Relaxed structures: MgCd3Se2Te2

In MgCd3Se2Te2, a fraction x of the Se atoms was replaced by S. Every composition used one cell of 8 atoms with 2 of these sites, and the atoms and the lattice relaxed.

MgCd3Se2Te2 (Amm2), relaxed in HSE06 (our DFT code):
{"group": "Amm2", "cell": {"a": 4.478, "b": 8.941, "c": 12.595}, "sites": [["Cd", "2b", 0.5, 0, 0.4917], ["Cd", "4d", 0, 0.2477, 0.2589], ["Mg", "2b", 0.5, 0, 0.989], ["Se", "4e", 0.5, 0.2463, 0.8774], ["Te", "2a", 0, 0, 0.1211], ["Te", "2a", 0, 0, 0.6258]]}

MgCd3Se2Te2 (Amm2), relaxed in LDA (GPAW):
{"group": "Amm2", "cell": {"a": 4.374, "b": 8.756, "c": 12.282}, "sites": [["Cd", "2b", 0.5, 0, 0.4928], ["Cd", "4d", 0, 0.247, 0.2586], ["Mg", "2b", 0.5, 0, 0.9877], ["Se", "4e", 0.5, 0.2488, 0.8769], ["Te", "2a", 0, 0, 0.1218], ["Te", "2a", 0, 0, 0.6268]]}

MgCd3Se2Te2 (Amm2), relaxed in r2SCAN+D4 (our DFT code):
{"group": "Amm2", "cell": {"a": 4.459, "b": 8.903, "c": 12.51}, "sites": [["Cd", "2b", 0.5, 0, 0.4912], ["Cd", "4d", 0, 0.2474, 0.2592], ["Mg", "2b", 0.5, 0, 0.9889], ["Se", "4e", 0.5, 0.2459, 0.8775], ["Te", "2a", 0, 0, 0.1209], ["Te", "2a", 0, 0, 0.6258]]}

MgCd3Se2Te2 (Amm2), relaxed in HSE12 (our DFT code):
{"group": "Amm2", "cell": {"a": 4.469, "b": 8.926, "c": 12.577}, "sites": [["Cd", "2b", 0.5, 0, 0.4916], ["Cd", "4d", 0, 0.2478, 0.2589], ["Mg", "2b", 0.5, 0, 0.989], ["Se", "4e", 0.5, 0.2464, 0.8773], ["Te", "2a", 0, 0, 0.1212], ["Te", "2a", 0, 0, 0.6258]]}

MgCd3SeSTe2 (Pm), relaxed in HSE06 (our DFT code):
{"group": "Pm", "cell": {"a": 7.633, "b": 4.432, "c": 7.637, "beta": 109.17}, "sites": [["Cd", "1a", 0.0131, 0, 0.4933], ["Cd", "1a", 0.5118, 0, 0.9843], ["Cd", "1b", 0.4966, 0.5, 0.519], ["Mg", "1b", 0.9757, 0.5, 0.005], ["S", "1b", 0.6302, 0.5, 0.8778], ["Se", "1b", 0.1252, 0.5, 0.3663], ["Te", "1a", 0.1218, 0, 0.8803], ["Te", "1a", 0.6257, 0, 0.374]]}

MgCd3SeSTe2 (Pm), relaxed in PBEsol (our DFT code):
{"group": "Pm", "cell": {"a": 7.561, "b": 4.391, "c": 7.566, "beta": 108.97}, "sites": [["Cd", "1a", 0.0164, 0, 0.4889], ["Cd", "1a", 0.5061, 0, 0.9857], ["Cd", "1b", 0.4811, 0.5, 0.5026], ["Mg", "1b", 0.9946, 0.5, 0.0263], ["S", "1b", 0.1235, 0.5, 0.3731], ["Se", "1b", 0.6321, 0.5, 0.8727], ["Te", "1a", 0.1197, 0, 0.8777], ["Te", "1a", 0.6266, 0, 0.3729]]}

MgCd3SeSTe2 (Pm), relaxed in LDA (GPAW):
{"group": "Pm", "cell": {"a": 7.452, "b": 4.329, "c": 7.46, "beta": 108.87}, "sites": [["Cd", "1a", 0.0163, 0, 0.4896], ["Cd", "1a", 0.5055, 0, 0.9857], ["Cd", "1b", 0.4819, 0.5, 0.502], ["Mg", "1b", 0.9942, 0.5, 0.0268], ["S", "1b", 0.1241, 0.5, 0.3743], ["Se", "1b", 0.6314, 0.5, 0.8719], ["Te", "1a", 0.1197, 0, 0.8775], ["Te", "1a", 0.6269, 0, 0.3723]]}

MgCd3SeSTe2 (Pm), relaxed in r2SCAN+D4 (our DFT code):
{"group": "Pm", "cell": {"a": 7.584, "b": 4.416, "c": 7.591, "beta": 108.96}, "sites": [["Cd", "1a", 0.0135, 0, 0.493], ["Cd", "1a", 0.5118, 0, 0.9836], ["Cd", "1b", 0.4963, 0.5, 0.52], ["Mg", "1b", 0.9757, 0.5, 0.0052], ["S", "1b", 0.6305, 0.5, 0.8784], ["Se", "1b", 0.1252, 0.5, 0.3656], ["Te", "1a", 0.1216, 0, 0.8802], ["Te", "1a", 0.6254, 0, 0.3739]]}

MgCd3SeSTe2 (Pm), relaxed in HSE12 (our DFT code):
{"group": "Pm", "cell": {"a": 7.621, "b": 4.424, "c": 7.625, "beta": 109.18}, "sites": [["Cd", "1a", 0.013, 0, 0.4932], ["Cd", "1a", 0.512, 0, 0.9843], ["Cd", "1b", 0.4965, 0.5, 0.519], ["Mg", "1b", 0.9757, 0.5, 0.005], ["S", "1b", 0.6301, 0.5, 0.8778], ["Se", "1b", 0.1252, 0.5, 0.3665], ["Te", "1a", 0.122, 0, 0.8802], ["Te", "1a", 0.6256, 0, 0.374]]}

MgCd3S2Te2 (Amm2), relaxed in PBEsol (our DFT code):
{"group": "Amm2", "cell": {"a": 4.347, "b": 8.691, "c": 12.166}, "sites": [["Cd", "2b", 0.5, 0, 0.4864], ["Cd", "4d", 0, 0.2464, 0.2652], ["Mg", "2b", 0.5, 0, 0.9804], ["S", "4e", 0.5, 0.2477, 0.8775], ["Te", "2a", 0, 0, 0.1208], ["Te", "2a", 0, 0, 0.627]]}

MgCd3S2Te2 (Amm2), relaxed in r2SCAN (our DFT code):
{"group": "Amm2", "cell": {"a": 4.393, "b": 8.753, "c": 12.256}, "sites": [["Cd", "2b", 0.5, 0, 0.4851], ["Cd", "4d", 0, 0.2475, 0.2653], ["Mg", "2b", 0.5, 0, 0.9821], ["S", "4e", 0.5, 0.2448, 0.8779], ["Te", "2a", 0, 0, 0.121], ["Te", "2a", 0, 0, 0.6255]]}

MgCd3S2Te2 (Amm2), relaxed in r2SCAN+D4 (our DFT code):
{"group": "Amm2", "cell": {"a": 4.376, "b": 8.723, "c": 12.195}, "sites": [["Cd", "2b", 0.5, 0, 0.485], ["Cd", "4d", 0, 0.2472, 0.2654], ["Mg", "2b", 0.5, 0, 0.9819], ["S", "4e", 0.5, 0.2449, 0.878], ["Te", "2a", 0, 0, 0.1207], ["Te", "2a", 0, 0, 0.6256]]}

MgCd3S2Te2 (Amm2), relaxed in HSE12 (our DFT code):
{"group": "Amm2", "cell": {"a": 4.381, "b": 8.736, "c": 12.28}, "sites": [["Cd", "2b", 0.5, 0, 0.4858], ["Cd", "4d", 0, 0.2474, 0.265], ["Mg", "2b", 0.5, 0, 0.9819], ["S", "4e", 0.5, 0.2454, 0.8778], ["Te", "2a", 0, 0, 0.1208], ["Te", "2a", 0, 0, 0.6258]]}

MgCd3S2Te2 (Amm2), relaxed in LDA (CP2K):
{"group": "Amm2", "cell": {"a": 4.329, "b": 8.659, "c": 12.103}, "sites": [["Cd", "2b", 0.5, 0, 0.4876], ["Cd", "4d", 0, 0.2463, 0.265], ["Mg", "2b", 0.5, 0, 0.9802], ["S", "4e", 0.5, 0.2492, 0.8771], ["Te", "2a", 0, 0, 0.1203], ["Te", "2a", 0, 0, 0.6277]]}
